Monoclinic ZrInN2 from first principles

The starting structure is that of ZrN (Fm-3m), with 1/2 of the Zr replaced by In in one ordered arrangement.

How was it computed?
PBEsol: plane-wave DFT (VASP), gave the structure
PET-OMat-S: machine-learned potential, relaxed for itself

Computing times, on virtual CPUs of a shared server
Method | k-points | One run
PBEsol (VASP) | 6×10×4 | 2.8 min on 4 CPUs
r2SCAN (VASP) | 6×10×4 | 5.8 min on 8 CPUs
PET-OMat-S | n/a | under 1 s on 1 CPU
One run is the wall time to compute the 12-atom cell from scratch, at fixed geometry with those k-points, plus any analysis of its bands, orbitals and charges, which differs between methods.

A machine-learned potential finds that this structure, once disturbed, distorts and gains at least 161 meV per atom. The density of states is a broadened average over interpolated bands, and can be 20% or more from the value at the Fermi level itself.

Where are the atoms?
The crystal is monoclinic (P2/m). Its primitive cell in fractional coordinates:
a, b, c = 5.872, 3.229, 7.881 Å; α, β, γ = 90°, 90.44°, 90°
N 0 0 0
N 0.5 0.5 0
N 0.3395 0 0.6649
N 0.1775 0.5 0.3306
N 0.8225 0.5 0.6694
N 0.6605 0 0.3352
Zr 0.6525 0 0.8341
Zr 0.5 0.5 0.5
Zr 0.3475 0 0.1659
In 0.1564 0.5 0.8321
In 0 0 0.5
In 0.8436 0.5 0.1679

What does the calculation predict?
Property | Method and value
Formation energy (eV/atom) | PBEsol gives −0.722, PET-OMat-S gives −0.588
Volume per atom (Å³) | PBEsol gives 12.45, PET-OMat-S gives 12.99
Bulk modulus (GPa) | PET-OMat-S gives 129
Density of states within 0.4 eV of E_F (states/eV per atom) | PBEsol gives 0.32

It has no band gap in PBEsol, and the states at the Fermi level are mainly Zr d.

What is known of its stability?
At 0 K, PET-OMat-S finds no imaginary vibration in a supercell of 24 atoms.